Relaxed structures: NbMoSi

Hydrostatic pressure was applied to NbMoSi. The atoms and the lattice relaxed at each pressure.

NbMoSi (Pnma), at 5 GPa, relaxed in r2SCAN (VASP):
{"group": "Pnma", "cell": {"a": 6.761, "b": 3.356, "c": 8.016}, "sites": [["Mo", "4c", 0.1363, 0.25, 0.4365], ["Nb", "4c", 0.0391, 0.25, 0.8371], ["Si", "4c", 0.2452, 0.75, 0.6407]]}

NbMoSi (Pnma), at 5 GPa, relaxed in PBEsol (VASP):
{"group": "Pnma", "cell": {"a": 6.75, "b": 3.32, "c": 7.98}, "sites": [["Mo", "4c", 0.1354, 0.25, 0.4355], ["Nb", "4c", 0.039, 0.25, 0.8381], ["Si", "4c", 0.2449, 0.75, 0.6408]]}

NbMoSi (Pnma), at 10 GPa, relaxed in r2SCAN (VASP):
{"group": "Pnma", "cell": {"a": 6.724, "b": 3.329, "c": 7.969}, "sites": [["Mo", "4c", 0.1363, 0.25, 0.4361], ["Nb", "4c", 0.0391, 0.25, 0.8373], ["Si", "4c", 0.2453, 0.75, 0.6407]]}

NbMoSi (Pnma), at 10 GPa, relaxed in PBEsol (VASP):
{"group": "Pnma", "cell": {"a": 6.712, "b": 3.294, "c": 7.933}, "sites": [["Mo", "4c", 0.1354, 0.25, 0.4351], ["Nb", "4c", 0.039, 0.25, 0.8383], ["Si", "4c", 0.245, 0.75, 0.6407]]}

NbMoSi (Pnma), at 15 GPa, relaxed in r2SCAN (VASP):
{"group": "Pnma", "cell": {"a": 6.69, "b": 3.304, "c": 7.925}, "sites": [["Mo", "4c", 0.1362, 0.25, 0.4358], ["Nb", "4c", 0.0391, 0.25, 0.8374], ["Si", "4c", 0.2453, 0.75, 0.6406]]}

NbMoSi (Pnma), at 15 GPa, relaxed in PBEsol (VASP):
{"group": "Pnma", "cell": {"a": 6.677, "b": 3.27, "c": 7.891}, "sites": [["Mo", "4c", 0.1354, 0.25, 0.4348], ["Nb", "4c", 0.039, 0.25, 0.8384], ["Si", "4c", 0.2451, 0.75, 0.6406]]}
